Crystal record: SnGe2S4O2 (P1)

SnGe2S4O2 was built from SnGe2O6 (C2; itself made from GeO2 by substitution) by replacing 66.7% of the O by S in an ordered pattern.

We optimised the atoms and lattice with plane-wave r2SCAN in VASP. We then ran the hybrid HSE06@PBE (GPAW) on the result. For comparison we relaxed it with PBEsol (GPAW).

Computing times, on virtual CPUs of a shared server
Method | k-points | One run
r2SCAN (VASP) | 6×6×5 | not given
r2SCAN (GPAW) | 6×6×5 | 17 min on 8 CPUs
PBEsol (GPAW) | 6×6×5 | 6.2 min on 8 CPUs
MS2 (GPAW) | 6×6×5 | 17 min on 8 CPUs
HSE06@PBE (GPAW) | 4×4×3 | 8.6 min on 6 CPUs
One run is the wall time to compute the 9-atom cell from scratch, at fixed geometry with those k-points, plus any analysis of its bands, orbitals and charges, which differs between methods.

The formation energy's elemental references include the S8 molecule.

{"space_group": "P1 (No. 1)", "abc_angstrom": [5.601, 5.878, 6.769], "angles": [90.8, 93.45, 117.72], "sites": [["S", "1a", 0.7322, 0.0541, 0.2963], ["S", "1a", 0.3133, 0.2802, 0.8769], ["S", "1a", 0.9616, 0.668, 0.5984], ["O", "1a", 0.5889, 0.8605, 0.7571], ["O", "1a", 0.3449, 0.4827, 0.4228], ["S", "1a", 0.0248, 0.6478, 0.0641], ["Ge", "1a", 0.0275, 0.4658, 0.3445], ["Ge", "1a", 0.5393, 0.562, 0.6543], ["Sn", "1a", 0.4674, 0.979, 0.9856]]}

Band gap (eV): r2SCAN gives 1.88, HSE06@PBE gives 2.48, PBEsol gives 1.48
Formation energy (eV/atom): r2SCAN gives −0.755, PBEsol gives −0.673
Volume per atom (Å³): r2SCAN gives 21.86, PBEsol gives 21.35
Harmonic-mean electron mass (m_e): r2SCAN gives 0.416, PBEsol gives 0.359

In r2SCAN the gap is indirect; the valence edge is mainly S p.

At 0 K, the machine-learned potential MACE-MPA-0+D3(BJ) finds no imaginary vibration in a supercell of 72 atoms. Its r2SCAN energy of mixing from SnGe2O6 and SnGe2S6 in the C2 structure is +36 meV/atom.